Relaxed structures: In3GaN4

The amount of Pb in In3GaN4 was varied, by putting it in place of one In atom (site 3 of 3) in cells of 32 and 16 atoms. In each cell the atoms and the lattice relaxed.

Pb substituting for In (site 3 of 3) in In3GaN4 (Pm), 8.33% Pb, relaxed in PBE (Quantum ESPRESSO):
32
Lattice="-5.6868 0 6.0656 5.6946 0 6.0728 -5.6907 6.9821 -0.0036" pbc="T T T"
N -2.215 1.746 1.128
Ga -2.822 3.493 2.033
N -4.852 6.977 2.012
N -2.195 0.002 3.916
N -2.195 3.489 3.916
N -2.195 6.972 3.908
In -5.706 3.505 4.017
In -0.014 3.504 3.997
In -5.705 6.97 3.994
In -2.881 1.746 5.031
N 0.699 1.746 5.029
N -5.052 1.746 5.057
In 2.882 1.746 5.053
In -8.545 5.24 5.058
N -5.027 5.244 5.071
In -2.854 5.233 5.062
In -5.675 1.746 7.118
Pb -0.013 1.746 7.121
In -5.698 5.223 7.108
In -0.008 5.25 7.111
N -2.305 1.746 7.195
N -7.91 5.236 7.195
N -2.219 5.237 7.199
N -4.848 3.496 8.081
Ga -2.877 3.519 8.113
N 0.882 3.53 8.106
N -4.809 6.943 8.102
Ga -8.568 6.954 8.11
Ga -2.818 6.98 8.102
N -2.191 3.501 9.978
In -5.702 6.968 10.086
N -5.023 5.23 11.14

Pb substituting for In (site 3 of 3) in In3GaN4 (Pm), 16.7% Pb, spin-polarized, relaxed in PBE (Quantum ESPRESSO):
16
Lattice="-5.7498 3.501 -0.0017 5.7498 3.501 0.0017 -0.0018 -3.501 -6.0804" pbc="T T T"
In 0 -1.75 -5.032
N -2.371 1.75 -4.956
Pb -0.031 1.75 -5.035
N 3.512 1.75 -4.941
Ga -2.884 -0.008 -4.03
N 0.886 -0.042 -4.032
Ga 2.866 0.008 -4.028
N 0.886 3.542 -4.032
N -2.209 3.515 -2.157
N 3.541 3.487 -2.156
In -0.022 -0.006 -2.064
In -0.022 3.507 -2.064
N 0.734 5.251 -1.054
In -2.84 1.75 -1.021
N 0.638 1.75 -1.01
In 2.82 1.75 -1.03
